Crystal record: Li3MnGe4 (P-1)

The starting structure is that of LiSi (P-1), with the Li on one of its sites replaced by Mn, and Si replaced by Ge.

VASP relaxed the atoms and the lattice in PBE, with PBE PAW potentials (Li_sv, Mn_pv, Ge_d), a 520 eV cutoff, Gaussian smearing of 0.1 eV and 6×4×4 k-points along the computed cell's own vectors. The spins are collinear and spin–orbit coupling is left out, so no moment has an orbital part. An atom's moment is the part within a sphere round it, so the atoms' moments needn't add up to the cell's. In a test, such moments on V to Ni lay typically 0.2 to 0.4 μB from measured ordered moments. In a test, a search of spin orders like the one below ended with antiparallel spins for three in four known antiferromagnets, and with parallel ones for seven in eight ferromagnets.

Computing times, on virtual CPUs of a shared Intel Xeon server
Method | k-points | Work | Runs | Total CPU time
PBE (VASP) | 6×4×4 | 1 cell of 16 atoms, relaxed | 16 | 11 h
A total includes any relaxation, mostly from another method's geometry, and further runs for band edges, spin states, other properties or references, whose cells and meshes can differ.

The atoms moved far, or the cell changed much in shape, as it relaxed. So its bonds may not be those of the starting structure. The PBE formation energy is against the pure elements, each relaxed by the same method, and has no fitted corrections. In a test on known compounds, such values lay typically 0.05 eV per atom from measured enthalpies, and over 0.18 in one case of ten. It doesn't show whether the crystal is stable against other compounds.

The crystal is triclinic (P-1). Its 16-atom cell in extended XYZ format, in Å:
16
Lattice="5.1881 0.0412 -0.0472 2.6411 6.5811 -0.2848 2.5202 -0.2517 7.749" pbc="T T T"
Li 5.646 6.228 5.907
Li 1.8 1.126 3.262
Li 5.624 3.336 5.2
Li 4.703 0.143 1.51
Li 8.55 5.244 4.155
Li 4.725 3.034 2.217
Mn 1.991 2.072 0.469
Mn 8.359 4.299 6.948
Ge 5.579 0.22 6.514
Ge 4.562 0.955 4.138
Ge 7.25 1.985 7.404
Ge 3.008 2.747 4.969
Ge 4.771 6.15 0.903
Ge 5.787 5.415 3.279
Ge 3.1 4.385 0.013
Ge 7.342 3.623 2.448

Spin moments in μB, in the same order of atoms:
PBE: 0.00 0.00 0.00 0.00 0.00 0.00 3.07 −3.07 −0.02 0.01 −0.03 0.01 0.02 −0.01 0.03 −0.01

Property | Method and value
Net spin moment of the 16-atom cell | PBE gives 0.00 μB
Formation energy | PBE gives −0.155 eV/atom
Volume | PBE gives 16.51 Å³ per atom

In PBE the state given has antiparallel spins that cancel, and no gap or one of under 0.1 eV. Its spins started with sizes of 4 μB on Mn. The crystal was first relaxed from a start with parallel spins, and one other pattern of signs was then tried at that geometry. That lay 16 meV per atom of Mn below the first state, so it was relaxed in its turn and is the one given. The first had parallel spins, with a net moment of 6.12 μB for this cell. An order that wasn't tried may lie lower. The relaxation kept the symmetry of the atoms and their starting spins. Any distortions of under 0.02 Å were then averaged out.